Relaxed structures: GeSe

In GeSe, every Se atom was replaced by S or Te. Each began in the structure of GeSe, and the atoms and the lattice relaxed within its symmetry.

GeS (Pnma), held on the lattice of GeSe, relaxed in rVV10:
{"group": "Pnma", "cell": {"a": 11.253, "b": 3.948, "c": 4.491}, "sites": [["Ge", "4c", 0.1335, 0.25, 0.1405], ["S", "4c", 0.1548, 0.75, 0.498]]}
